Relaxed structures: SnBeS2

In SnBeS2 at 1.5 GPa, every Be atom was replaced by Mg, Cd or Hg. Each began in the structure of SnBeS2, and the atoms and the lattice relaxed at 1.5 GPa within its symmetry.

SnMgS2 (R-3m), at 1.5 GPa, relaxed in r2SCAN (VASP):
{"group": "R-3m", "cell": {"a": 3.858, "c": 19.399}, "sites": [["Mg", "3a", 0, 0, 0], ["S", "6c", 0, 0, 0.2608], ["Sn", "3b", 0, 0, 0.5]]}

SnMgS2 (R-3m), at 1.5 GPa, relaxed in PBEsol (GPAW):
{"group": "R-3m", "cell": {"a": 3.838, "c": 19.169}, "sites": [["Mg", "3a", 0, 0, 0], ["S", "6c", 0, 0, 0.2603], ["Sn", "3b", 0, 0, 0.5]]}

SnCdS2 (R-3m), at 1.5 GPa, relaxed in r2SCAN (VASP):
{"group": "R-3m", "cell": {"a": 3.984, "c": 19.254}, "sites": [["Cd", "3a", 0, 0, 0], ["S", "6c", 0, 0, 0.2557], ["Sn", "3b", 0, 0, 0.5]]}

SnCdS2 (R-3m), at 1.5 GPa, relaxed in PBEsol (GPAW):
{"group": "R-3m", "cell": {"a": 3.945, "c": 18.914}, "sites": [["Cd", "3a", 0, 0, 0], ["S", "6c", 0, 0, 0.256], ["Sn", "3b", 0, 0, 0.5]]}

SnHgS2 (R-3m), at 1.5 GPa, relaxed in r2SCAN (VASP):
{"group": "R-3m", "cell": {"a": 4.004, "c": 19.105}, "sites": [["Hg", "3a", 0, 0, 0], ["S", "6c", 0, 0, 0.2499], ["Sn", "3b", 0, 0, 0.5]]}

SnHgS2 (R-3m), at 1.5 GPa, relaxed in PBEsol (GPAW):
{"group": "R-3m", "cell": {"a": 3.965, "c": 18.835}, "sites": [["Hg", "3a", 0, 0, 0], ["S", "6c", 0, 0, 0.2509], ["Sn", "3b", 0, 0, 0.5]]}
